Relaxed structures: WRh3

Films of WRh3 with (100) faces were cut to different thicknesses. Each has the bulk's composition, and bare surfaces. Indices refer to the conventional cell of the ordered crystal (Pmmn). On the hexagonal axes of the simpler crystal in which Rh and W aren't told apart, (100) is of the type {0001}. The in-plane lattice was held at the bulk's, and all atoms relaxed.

WRh3 (Pmmn), relaxed in PBEsol:
{"group": "Pmmn", "origin": 2, "cell": {"a": 4.306, "b": 5.447, "c": 4.738}, "sites": [["Rh", "2b", 0.25, 0.75, 0.1642], ["Rh", "4e", 0.25, 0.0036, 0.6696], ["W", "2a", 0.25, 0.25, 0.1686]]}

The (100) surface of WRh3 (Pmmn), 4.3 Å film, relaxed in r2SCAN:
8
Lattice="5.4738 0 0 0 4.7606 0 0 0 15.1527" pbc="T T F"
Rh 0 0.787 6.485
Rh 1.349 3.231 6.512
Rh 4.125 3.231 6.512
W 2.737 0.75 6.686
W 0 4.01 8.466
Rh 1.388 1.529 8.641
Rh 4.086 1.529 8.641
Rh 2.737 3.974 8.667

The (100) surface of WRh3 (Pmmn), 4.3 Å film, relaxed in PBEsol:
8
Lattice="5.4469 0 0 0 4.7382 0 0 0 15.1527" pbc="T T F"
Rh 0 0.783 6.5
Rh 1.343 3.211 6.521
Rh 4.104 3.211 6.521
W 2.723 0.757 6.668
W 0 3.981 8.484
Rh 1.381 1.527 8.632
Rh 4.066 1.527 8.632
Rh 2.723 3.955 8.652

The (100) surface of WRh3 (Pmmn), 6.5 Å film, relaxed in r2SCAN:
12
Lattice="5.4738 0 0 0 4.7606 0 0 0 17.3055" pbc="T T F"
Rh 0 0.752 6.466
Rh 1.349 3.226 6.534
Rh 4.125 3.226 6.534
W 2.737 0.776 6.64
Rh 1.343 1.569 8.653
Rh 4.13 1.569 8.653
Rh 2.737 3.943 8.653
W 0 3.964 8.653
W 2.737 0.776 10.665
Rh 0 0.752 10.839
Rh 1.349 3.226 10.772
Rh 4.125 3.226 10.772

The (100) surface of WRh3 (Pmmn), 6.5 Å film, relaxed in PBEsol:
12
Lattice="5.4469 0 0 0 4.7382 0 0 0 17.3055" pbc="T T F"
Rh 0 0.752 6.481
Rh 1.342 3.201 6.544
Rh 4.105 3.201 6.544
W 2.723 0.775 6.633
Rh 1.339 1.568 8.653
Rh 4.108 1.568 8.653
W 0 3.949 8.653
Rh 2.723 3.932 8.653
W 2.723 0.775 10.672
Rh 0 0.752 10.824
Rh 1.342 3.201 10.761
Rh 4.105 3.201 10.761

The (100) surface of WRh3 (Pmmn), 8.6 Å film, relaxed in r2SCAN:
16
Lattice="5.4738 0 0 0 4.7606 0 0 0 19.4582" pbc="T T F"
Rh 0 0.733 6.454
Rh 1.352 3.202 6.514
Rh 4.121 3.202 6.514
W 2.737 0.783 6.651
Rh 2.737 3.949 8.61
W 0 3.951 8.593
Rh 1.344 1.559 8.664
Rh 4.13 1.559 8.664
Rh 0 0.812 10.848
Rh 1.393 3.202 10.794
Rh 4.081 3.202 10.794
W 2.737 0.81 10.865
W 0 3.978 12.808
Rh 1.385 1.558 12.944
Rh 4.089 1.558 12.944
Rh 2.737 4.028 13.004

The (100) surface of WRh3 (Pmmn), 8.6 Å film, relaxed in PBEsol:
16
Lattice="5.4469 0 0 0 4.7382 0 0 0 19.4582" pbc="T T F"
Rh 0 0.735 6.472
Rh 1.345 3.183 6.529
Rh 4.101 3.183 6.529
W 2.723 0.783 6.647
W 0 3.935 8.604
Rh 2.723 3.932 8.618
Rh 1.338 1.556 8.668
Rh 4.108 1.556 8.668
Rh 0 0.807 10.84
Rh 1.385 3.182 10.79
Rh 4.062 3.182 10.79
W 2.723 0.803 10.854
W 0 3.956 12.812
Rh 1.378 1.555 12.93
Rh 4.069 1.555 12.93
Rh 2.723 4.003 12.986

The (100) surface of WRh3 (Pmmn), 10.8 Å film, relaxed in r2SCAN:
20
Lattice="5.4738 0 0 0 4.7606 0 0 0 21.6109" pbc="T T F"
Rh 0 0.738 6.452
Rh 1.347 3.213 6.51
Rh 4.127 3.213 6.51
W 2.737 0.776 6.644
W 0 3.959 8.601
Rh 2.737 3.965 8.613
Rh 1.344 1.576 8.662
Rh 4.13 1.576 8.662
Rh 0 0.79 10.805
W 2.737 0.809 10.805
Rh 1.387 3.207 10.805
Rh 4.086 3.207 10.805
Rh 1.344 1.576 12.949
Rh 4.13 1.576 12.949
W 0 3.959 13.01
Rh 2.737 3.965 12.998
W 2.737 0.776 14.967
Rh 1.347 3.213 15.101
Rh 4.127 3.213 15.101
Rh 0 0.738 15.159

The (100) surface of WRh3 (Pmmn), 10.8 Å film, relaxed in PBEsol:
20
Lattice="5.4469 0 0 0 4.7382 0 0 0 21.6109" pbc="T T F"
Rh 0 0.74 6.473
Rh 1.34 3.193 6.528
Rh 4.107 3.193 6.528
W 2.723 0.776 6.644
W 0 3.942 8.613
Rh 2.723 3.946 8.625
Rh 1.338 1.57 8.668
Rh 4.109 1.57 8.668
Rh 0 0.789 10.805
W 2.723 0.802 10.805
Rh 1.38 3.188 10.805
Rh 4.067 3.188 10.805
Rh 1.338 1.57 12.943
Rh 4.109 1.57 12.943
W 0 3.942 12.998
Rh 2.723 3.946 12.986
W 2.723 0.776 14.967
Rh 0 0.74 15.138
Rh 1.34 3.193 15.083
Rh 4.107 3.193 15.083
